Relaxed structures: Mn3Ni

In Mn3Ni, one Mn atom in 24 (site 1 of 2) was replaced by Mg or Mo. All runs used one cell of 32 atoms, in which the atoms and the lattice relaxed.

Mn3Ni (I4/mmm), spin-polarized, relaxed in PBEsol (doubtful):
{"group": "I4/mmm", "cell": {"a": 3.498, "c": 6.884}, "sites": [["Mn", "2a", 0, 0, 0], ["Mn", "4d", 0, 0.5, 0.25], ["Ni", "2b", 0, 0, 0.5]]}

Mn3Ni (I4/mmm), spin-polarized, relaxed in r2SCAN (doubtful):
{"group": "I4/mmm", "cell": {"a": 3.766, "c": 7.281}, "sites": [["Mn", "2a", 0, 0, 0], ["Mn", "4d", 0, 0.5, 0.25], ["Ni", "2b", 0, 0, 0.5]]}

Mg substituting for Mn (site 1 of 2) in Mn3Ni (I4/mmm), 1 in 24, spin-polarized, relaxed in PBEsol (doubtful):
{"group": "I4/mmm", "cell": {"a": 7.018, "c": 13.928}, "sites": [["Mg", "2a", 0, 0, 0], ["Mn", "2b", 0, 0, 0.5], ["Mn", "4c", 0, 0.5, 0], ["Mn", "8f", 0.25, 0.25, 0.25], ["Mn", "16n", 0, 0.246, 0.3744], ["Mn", "16n", 0, 0.26, 0.1286], ["Ni", "4d", 0, 0.5, 0.25], ["Ni", "4e", 0, 0, 0.2475], ["Ni", "8h", 0.2445, 0.2445, 0.5]]}

Mo substituting for Mn (site 1 of 2) in Mn3Ni (I4/mmm), 1 in 24, spin-polarized, relaxed in PBEsol (doubtful):
{"group": "I4/mmm", "cell": {"a": 7.047, "c": 13.791}, "sites": [["Mn", "2b", 0, 0, 0.5], ["Mn", "4c", 0, 0.5, 0], ["Mn", "8f", 0.25, 0.25, 0.25], ["Mn", "16n", 0, 0.2477, 0.3741], ["Mn", "16n", 0, 0.2571, 0.1265], ["Mo", "2a", 0, 0, 0], ["Ni", "4d", 0, 0.5, 0.25], ["Ni", "4e", 0, 0, 0.2484], ["Ni", "8h", 0.244, 0.244, 0.5]]}

Mo substituting for Mn (site 1 of 2) in Mn3Ni (I4/mmm), 1 in 24, spin-polarized, relaxed in r2SCAN (doubtful):
{"group": "I4/mmm", "cell": {"a": 7.589, "c": 14.407}, "sites": [["Mn", "2b", 0, 0, 0.5], ["Mn", "4c", 0, 0.5, 0], ["Mn", "8f", 0.25, 0.25, 0.25], ["Mn", "16n", 0, 0.2491, 0.3746], ["Mn", "16n", 0, 0.2512, 0.1242], ["Mo", "2a", 0, 0, 0], ["Ni", "4d", 0, 0.5, 0.25], ["Ni", "4e", 0, 0, 0.2489], ["Ni", "8h", 0.2449, 0.2449, 0.5]]}
